Au6CuZn (Cmmm)

Au6CuZn was built from Au6AgZn (P4/mmm) by rearranging the Zn and Ag atoms into a pattern of space group Cmmm, then replacing Ag by Cu.

How was it computed?
The geometry is from r2SCAN (VASP, 520 eV cutoff) under symmetry constraints. Values from PBEsol (VASP) and the machine-learned potential PET-OMAD-S follow a separate relaxation.

Computing times, on virtual CPUs of a shared Intel Xeon server
Method | k-points | One run
r2SCAN (VASP) | 5×4×5 | 8.4 min on 16 CPUs
PBEsol (VASP) | 5×4×5 | 4.9 min on 8 CPUs
PET-OMAD-S | n/a | under 1 s on 1 CPU
One run is the wall time to compute the 24-atom cell from scratch, at fixed geometry with those k-points, plus any analysis of its bands, orbitals and charges, which differs between methods.

The density of states is a broadened average over interpolated bands, and can be 20% or more from the value at the Fermi level itself.

What does the calculation predict?
Property | r2SCAN | PBEsol | PET-OMAD-S
Formation energy (eV/atom) | −0.078 | −0.084 | −0.090
Volume per atom (Å³) | 16.42 | 15.96 | 15.88
Bulk modulus (GPa) | n/a | n/a | 154
Density of states within 0.4 eV of E_F (states/eV per atom) | 0.28 | 0.30 | n/a

It has no band gap in r2SCAN.

What is known of its stability?
At 0 K, PET-OMAD-S finds no imaginary vibration in a supercell of 48 atoms.

Where are the atoms?
data_Au6CuZn
_symmetry_space_group_name_H-M 'Cmmm'
_symmetry_Int_Tables_number 65
_cell_length_a 5.755
_cell_length_b 17.099
_cell_length_c 8.008
_cell_angle_alpha 90
_cell_angle_beta 90
_cell_angle_gamma 90
loop_
_atom_site_label
_atom_site_fract_x
_atom_site_fract_y
_atom_site_fract_z
Zn1 0 0.333 0.5
Cu1 0 0 0.5
Cu2 0 0.3339 0
Zn2 0 0 0
Au1 0 0.1669 0
Au2 0 0.5 0
Au3 0 0.1664 0.5
Au4 0 0.5 0.5
Au5 0.25 0.25 0.2476
Au6 0.25 0.0833 0.2499